Relaxed structures: Ba2Zn2SiPb

In Ba2Zn2SiPb, a fraction x of the Si atoms was replaced by Ge. Every composition used one cell of 12 atoms with 2 of these sites, and the atoms and the lattice relaxed.

Ba2Zn2SiPb (Amm2), relaxed in r2SCAN (our DFT code) (doubtful: the k-mesh, or the interpolation on it, may be too coarse):
{"group": "Amm2", "cell": {"a": 9.964, "b": 4.569, "c": 7.92}, "sites": [["Ba", "4c", 0.2369, 0, 0], ["Pb", "2b", 0.5, 0, 0.3335], ["Si", "2a", 0, 0, 0.6666], ["Zn", "2a", 0, 0, 0.3332], ["Zn", "2b", 0.5, 0, 0.6667]]}

Ba2Zn2SiPb (Amm2), relaxed in PBEsol (our DFT code):
{"group": "Amm2", "cell": {"a": 9.795, "b": 4.526, "c": 7.834}, "sites": [["Ba", "4c", 0.235, 0, 0.0001], ["Pb", "2b", 0.5, 0, 0.6665], ["Si", "2a", 0, 0, 0.3335], ["Zn", "2a", 0, 0, 0.6668], ["Zn", "2b", 0.5, 0, 0.3329]]}

Ba2Zn2SiPb (Amm2), relaxed in SG4 (VASP):
{"group": "Amm2", "cell": {"a": 9.772, "b": 4.529, "c": 7.84}, "sites": [["Ba", "4c", 0.2348, 0, 0.0001], ["Pb", "2b", 0.5, 0, 0.6665], ["Si", "2a", 0, 0, 0.3335], ["Zn", "2a", 0, 0, 0.6668], ["Zn", "2b", 0.5, 0, 0.333]]}

Ba2Zn2SiPb (Amm2), relaxed in r2SCAN+rVV10 (our DFT code):
{"group": "Amm2", "cell": {"a": 9.876, "b": 4.548, "c": 7.885}, "sites": [["Ba", "4c", 0.2372, 0, 0], ["Pb", "2b", 0.5, 0, 0.3335], ["Si", "2a", 0, 0, 0.6666], ["Zn", "2a", 0, 0, 0.3332], ["Zn", "2b", 0.5, 0, 0.6666]]}

Ba2Zn2SiPb (Amm2), relaxed in HISS (our DFT code):
{"group": "Amm2", "cell": {"a": 9.851, "b": 4.586, "c": 7.969}, "sites": [["Ba", "4c", 0.2389, 0, 0.0003], ["Pb", "2b", 0.5, 0, 0.3337], ["Si", "2a", 0, 0, 0.6668], ["Zn", "2a", 0, 0, 0.3332], ["Zn", "2b", 0.5, 0, 0.6657]]}

Ba2Zn2SiPb (Amm2), relaxed in HSE06 (our DFT code):
{"group": "Amm2", "cell": {"a": 9.841, "b": 4.609, "c": 8.007}, "sites": [["Ba", "4c", 0.2386, 0, 0.0003], ["Pb", "2b", 0.5, 0, 0.3338], ["Si", "2a", 0, 0, 0.6667], ["Zn", "2a", 0, 0, 0.3331], ["Zn", "2b", 0.5, 0, 0.6658]]}

Ba4Zn4SiGePb2 (Imm2), relaxed in PBEsol (our DFT code):
{"group": "Imm2", "cell": {"a": 4.543, "b": 19.554, "c": 7.867}, "sites": [["Ba", "4d", 0, 0.1173, 0.0002], ["Ba", "4d", 0, 0.3814, 0.9997], ["Ge", "2b", 0, 0.5, 0.6671], ["Pb", "4d", 0, 0.2506, 0.3335], ["Si", "2a", 0, 0, 0.6661], ["Zn", "2a", 0, 0, 0.3388], ["Zn", "2b", 0, 0.5, 0.3274], ["Zn", "4d", 0, 0.2502, 0.667]]}

Ba4Zn4SiGePb2 (Imm2), relaxed in SG4 (VASP):
{"group": "Imm2", "cell": {"a": 4.547, "b": 19.51, "c": 7.873}, "sites": [["Ba", "4d", 0, 0.1173, 0.0001], ["Ba", "4d", 0, 0.3816, 0.0001], ["Ge", "2b", 0, 0.5, 0.333], ["Pb", "4d", 0, 0.2505, 0.6665], ["Si", "2a", 0, 0, 0.3339], ["Zn", "2a", 0, 0, 0.6613], ["Zn", "2b", 0, 0.5, 0.6725], ["Zn", "4d", 0, 0.2503, 0.333]]}

Ba4Zn4SiGePb2 (Imm2), relaxed in r2SCAN+rVV10 (our DFT code):
{"group": "Imm2", "cell": {"a": 4.564, "b": 19.694, "c": 7.92}, "sites": [["Ba", "4d", 0, 0.1183, 0.9993], ["Ba", "4d", 0, 0.3804, 0.0005], ["Ge", "2b", 0, 0.5, 0.3327], ["Pb", "4d", 0, 0.2505, 0.6664], ["Si", "2a", 0, 0, 0.3338], ["Zn", "2a", 0, 0, 0.6613], ["Zn", "2b", 0, 0.5, 0.6725], ["Zn", "4d", 0, 0.2499, 0.3336]]}

Ba4Zn4SiGePb2 (Imm2), relaxed in HISS (our DFT code):
{"group": "Imm2", "cell": {"a": 4.599, "b": 19.707, "c": 7.994}, "sites": [["Ba", "4d", 0, 0.1192, 0.9994], ["Ba", "4d", 0, 0.3797, 0], ["Ge", "2b", 0, 0.5, 0.3326], ["Pb", "4d", 0, 0.2503, 0.6662], ["Si", "2a", 0, 0, 0.3337], ["Zn", "2a", 0, 0, 0.6619], ["Zn", "2b", 0, 0.5, 0.6718], ["Zn", "4d", 0, 0.2501, 0.3343]]}

Ba4Zn4SiGePb2 (Imm2), relaxed in HSE06 (our DFT code):
{"group": "Imm2", "cell": {"a": 4.624, "b": 19.684, "c": 8.034}, "sites": [["Ba", "4d", 0, 0.1191, 0.0005], ["Ba", "4d", 0, 0.3797, 0.0001], ["Ge", "2b", 0, 0.5, 0.6674], ["Pb", "4d", 0, 0.2504, 0.3338], ["Si", "2a", 0, 0, 0.6662], ["Zn", "2a", 0, 0, 0.3384], ["Zn", "2b", 0, 0.5, 0.3279], ["Zn", "4d", 0, 0.2501, 0.6657]]}

Ba4Zn4SiGePb2 (Imm2), relaxed in optB88-vdW (CP2K):
{"group": "Imm2", "cell": {"a": 4.692, "b": 19.85, "c": 8.13}, "sites": [["Ba", "4d", 0, 0.1164, 0.0003], ["Ba", "4d", 0, 0.3814, 0.001], ["Ge", "2b", 0, 0.5, 0.3344], ["Pb", "4d", 0, 0.2512, 0.6626], ["Si", "2a", 0, 0, 0.3377], ["Zn", "2a", 0, 0, 0.6633], ["Zn", "2b", 0, 0.5, 0.6802], ["Zn", "4d", 0, 0.2501, 0.3283]]}

Ba2Zn2GePb (Amm2), relaxed in r2SCAN (our DFT code) (doubtful: the k-mesh, or the interpolation on it, may be too coarse):
{"group": "Amm2", "cell": {"a": 9.903, "b": 4.607, "c": 7.994}, "sites": [["Ba", "4c", 0.2387, 0, 0.0002], ["Ge", "2a", 0, 0, 0.6666], ["Pb", "2b", 0.5, 0, 0.3337], ["Zn", "2a", 0, 0, 0.3331], ["Zn", "2b", 0.5, 0, 0.6662]]}

Ba2Zn2GePb (Amm2), relaxed in PBEsol (our DFT code):
{"group": "Amm2", "cell": {"a": 9.75, "b": 4.564, "c": 7.903}, "sites": [["Ba", "4c", 0.2369, 0, 0], ["Ge", "2a", 0, 0, 0.3335], ["Pb", "2b", 0.5, 0, 0.6665], ["Zn", "2a", 0, 0, 0.6669], ["Zn", "2b", 0.5, 0, 0.3331]]}

Ba2Zn2GePb (Amm2), relaxed in SG4 (VASP):
{"group": "Amm2", "cell": {"a": 9.728, "b": 4.569, "c": 7.909}, "sites": [["Ba", "4c", 0.2369, 0, 0], ["Ge", "2a", 0, 0, 0.3335], ["Pb", "2b", 0.5, 0, 0.6665], ["Zn", "2a", 0, 0, 0.6669], ["Zn", "2b", 0.5, 0, 0.3331]]}

Ba2Zn2GePb (Amm2), relaxed in r2SCAN+rVV10 (our DFT code):
{"group": "Amm2", "cell": {"a": 9.818, "b": 4.582, "c": 7.95}, "sites": [["Ba", "4c", 0.2388, 0, 0.0001], ["Ge", "2a", 0, 0, 0.6667], ["Pb", "2b", 0.5, 0, 0.3336], ["Zn", "2a", 0, 0, 0.3331], ["Zn", "2b", 0.5, 0, 0.6663]]}

Ba2Zn2GePb (Amm2), relaxed in HISS (our DFT code):
{"group": "Amm2", "cell": {"a": 9.848, "b": 4.617, "c": 8.016}, "sites": [["Ba", "4c", 0.2402, 0, 0.0002], ["Ge", "2a", 0, 0, 0.6667], ["Pb", "2b", 0.5, 0, 0.3337], ["Zn", "2a", 0, 0, 0.3332], ["Zn", "2b", 0.5, 0, 0.6659]]}

Ba2Zn2GePb (Amm2), relaxed in HSE06 (our DFT code):
{"group": "Amm2", "cell": {"a": 9.833, "b": 4.646, "c": 8.063}, "sites": [["Ba", "4c", 0.2399, 0, 0.0002], ["Ge", "2a", 0, 0, 0.6667], ["Pb", "2b", 0.5, 0, 0.3337], ["Zn", "2a", 0, 0, 0.3332], ["Zn", "2b", 0.5, 0, 0.6659]]}
